Relaxed structures: In5Al3As4Sb4

In In5Al3As4Sb4, every As atom was replaced by N or P. Each began in the structure of In5Al3As4Sb4, and the atoms and the lattice relaxed within its symmetry.

In5Al3As4Sb4 (R3m), relaxed in r2SCAN+D4:
{"group": "R3m", "cell": {"a": 4.357, "c": 85.447}, "sites": [["Al", "3a", 0, 0, 0.0913], ["Al", "3a", 0, 0, 0.3426], ["Al", "3a", 0, 0, 0.5984], ["As", "3a", 0, 0, 0.0015], ["As", "3a", 0, 0, 0.3712], ["As", "3a", 0, 0, 0.4993], ["As", "3a", 0, 0, 0.6271], ["In", "3a", 0, 0, 0.2219], ["In", "3a", 0, 0, 0.4686], ["In", "3a", 0, 0, 0.7146], ["In", "3a", 0, 0, 0.8426], ["In", "3a", 0, 0, 0.9705], ["Sb", "3a", 0, 0, 0.1223], ["Sb", "3a", 0, 0, 0.2548], ["Sb", "3a", 0, 0, 0.7477], ["Sb", "3a", 0, 0, 0.8756]]}

In5Al3N4Sb4 (R3m), unstable to distortion according to a learned potential, relaxed in r2SCAN:
{"group": "R3m", "cell": {"a": 3.484, "c": 98.027}, "sites": [["Al", "3a", 0, 0, 0.3804], ["Al", "3a", 0, 0, 0.6592], ["Al", "3a", 0, 0, 0.9186], ["In", "3a", 0, 0, 0.0201], ["In", "3a", 0, 0, 0.1596], ["In", "3a", 0, 0, 0.2989], ["In", "3a", 0, 0, 0.5232], ["In", "3a", 0, 0, 0.7673], ["N", "3a", 0, 0, 0.3616], ["N", "3a", 0, 0, 0.5006], ["N", "3a", 0, 0, 0.6402], ["N", "3a", 0, 0, 0.9978], ["Sb", "3a", 0, 0, 0.13], ["Sb", "3a", 0, 0, 0.2694], ["Sb", "3a", 0, 0, 0.7312], ["Sb", "3a", 0, 0, 0.8918]]}

In5Al3N4Sb4 (R3m), unstable to distortion according to a learned potential, relaxed in PBEsol:
{"group": "R3m", "cell": {"a": 3.429, "c": 96.805}, "sites": [["Al", "3a", 0, 0, 0.3816], ["Al", "3a", 0, 0, 0.6595], ["Al", "3a", 0, 0, 0.9157], ["In", "3a", 0, 0, 0.0207], ["In", "3a", 0, 0, 0.1599], ["In", "3a", 0, 0, 0.2984], ["In", "3a", 0, 0, 0.5241], ["In", "3a", 0, 0, 0.7678], ["N", "3a", 0, 0, 0.3625], ["N", "3a", 0, 0, 0.5013], ["N", "3a", 0, 0, 0.6402], ["N", "3a", 0, 0, 0.9982], ["Sb", "3a", 0, 0, 0.13], ["Sb", "3a", 0, 0, 0.2685], ["Sb", "3a", 0, 0, 0.7335], ["Sb", "3a", 0, 0, 0.8879]]}

In5Al3P4Sb4 (R3m), relaxed in r2SCAN+D4:
{"group": "R3m", "cell": {"a": 4.282, "c": 84.18}, "sites": [["Al", "3a", 0, 0, 0.3999], ["Al", "3a", 0, 0, 0.6578], ["Al", "3a", 0, 0, 0.9093], ["In", "3a", 0, 0, 0.029], ["In", "3a", 0, 0, 0.1579], ["In", "3a", 0, 0, 0.287], ["In", "3a", 0, 0, 0.5308], ["In", "3a", 0, 0, 0.7774], ["P", "3a", 0, 0, 0.3719], ["P", "3a", 0, 0, 0.5007], ["P", "3a", 0, 0, 0.6298], ["P", "3a", 0, 0, 0.9985], ["Sb", "3a", 0, 0, 0.1245], ["Sb", "3a", 0, 0, 0.2535], ["Sb", "3a", 0, 0, 0.7441], ["Sb", "3a", 0, 0, 0.8779]]}
